CaCePd2As2 (P-3m1)

CaCePd2As2 was modelled from CaLaPd2As2 (P-3m1) by replacing La by Ce.

Method
We optimised the atoms and lattice with plane-wave PBEsol in VASP, keeping the symmetry. We then ran PBEsol+SOC (VASP) on the result. For comparison we relaxed it with the machine-learned potential PET-OMat-S.

Computing times, on virtual CPUs of a shared Intel Xeon server
Method | k-points | One run
PBEsol (VASP) | 10×10×5 | 2.4 min on 1 CPU
PBEsol+SOC (VASP) | 10×10×5 | 6.7 min on 2 CPUs
r2SCAN (VASP) | 10×10×5 | 1.8 min on 6 CPUs
PET-OMat-S | n/a | under 1 s on 1 CPU
One run is the wall time to compute the 6-atom cell from scratch, at fixed geometry with those k-points, plus any analysis of its bands, orbitals and charges, which differs between methods.

PBEsol: Without U the 4f levels lie too near the Fermi level. PBEsol+SOC: Without U the 4f levels lie too near the Fermi level; the spins' axis needn't be the easy one; such a functional's orbital moments tend to be too small, by 30 to 50% in metallic Fe and Co and several times over in CoO; the orbital moments and any gap depend on which of an open shell's states the run finds, which needn't be the lowest. The density of states is a broadened average over interpolated bands, and can be 20% or more from the value at the Fermi level itself. A review of the runs doubts the density of states from PBEsol (VASP), PBEsol+SOC (VASP) and r2SCAN (VASP), as the average over energy may be far from the value at the Fermi level itself, and can even change the other way.

Properties
Property | Method and value
Formation energy (eV/atom) | PBEsol gives −1.081, PET-OMat-S gives −1.085
Volume per atom (Å³) | PBEsol gives 20.22, PET-OMat-S gives 21.22
Bulk modulus (GPa) | PET-OMat-S gives 78
Density of states at E_F (states/eV per atom) | PBEsol gives 2.20, PBEsol+SOC gives 1.86

It has no band gap in PBEsol, and the states at the Fermi level are mainly Ce f.

Stability
At 0 K, PET-OMat-S finds no imaginary vibration in a supercell of 24 atoms.

Structure
The crystal is trigonal (P-3m1). Its primitive cell in JSON:
{"lattice_angstrom": [[4.2958, 0.0, 0.0], [-2.1479, 3.7203, 0.0], [0.0, 0.0, 7.5927]], "species": ["Ca", "As", "As", "Pd", "Pd", "Ce"], "fractional": [[0.0, 0.0, 0.0], [0.3333, 0.6667, 0.7307], [0.6667, 0.3333, 0.2693], [0.3333, 0.6667, 0.2448], [0.6667, 0.3333, 0.7552], [0.0, 0.0, 0.5]]}